Relaxed structures: AuCu4

Films of AuCu4 with (110) faces were cut to different thicknesses. Each has the bulk's composition, and bare surfaces. The in-plane lattice was held at the bulk's, and all atoms relaxed.

The (110) surface of AuCu4 (I4/mmm), 3.8 Å film, relaxed in r2SCAN (VASP):
10
Lattice="3.8858 0 0 -1.9429 8.4569 0 0 0 14.9214" pbc="T T F"
Au 1.943 0 6.323
Cu 0 1.769 6.595
Cu 1.943 3.414 6.589
Cu 0 5.043 6.589
Cu 1.943 6.688 6.595
Cu 1.943 1.769 8.326
Cu 0 3.414 8.333
Cu 1.943 5.043 8.333
Cu 0 6.688 8.326
Au 0 0 8.598

The (110) surface of AuCu4 (I4/mmm), 3.8 Å film, relaxed in PBEsol (VASP):
10
Lattice="3.8428 0 0 -1.9214 8.5056 0 0 0 14.9214" pbc="T T F"
Au 1.921 0 6.36
Cu 0 1.774 6.594
Cu 1.921 3.428 6.598
Cu 0 5.078 6.598
Cu 1.921 6.732 6.594
Cu 1.921 1.774 8.327
Cu 0 3.428 8.324
Cu 1.921 5.078 8.324
Cu 0 6.732 8.327
Au 0 0 8.561

The (110) surface of AuCu4 (I4/mmm), 5.8 Å film, relaxed in r2SCAN (VASP):
15
Lattice="3.8858 0 0 -1.9429 8.4569 0 0 0 16.8429" pbc="T T F"
Au 1.943 0 6.338
Cu 0 1.849 6.544
Cu 1.943 6.608 6.544
Cu 1.943 3.442 6.617
Cu 0 5.015 6.617
Au 0 0 8.421
Cu 1.943 1.786 8.421
Cu 0 3.398 8.421
Cu 1.943 5.059 8.421
Cu 0 6.671 8.421
Cu 1.943 3.442 10.226
Cu 0 5.015 10.226
Cu 0 1.849 10.299
Cu 1.943 6.608 10.299
Au 1.943 0 10.505

The (110) surface of AuCu4 (I4/mmm), 5.8 Å film, relaxed in PBEsol (VASP):
15
Lattice="3.8428 0 0 -1.9214 8.5056 0 0 0 16.8429" pbc="T T F"
Au 1.921 0 6.374
Cu 0 1.843 6.559
Cu 1.921 3.452 6.639
Cu 0 5.053 6.639
Cu 1.921 6.663 6.559
Au 0 0 8.421
Cu 1.921 1.788 8.421
Cu 0 3.414 8.421
Cu 1.921 5.092 8.421
Cu 0 6.717 8.421
Cu 1.921 3.452 10.203
Cu 0 5.053 10.203
Cu 0 1.843 10.284
Cu 1.921 6.663 10.284
Au 1.921 0 10.469
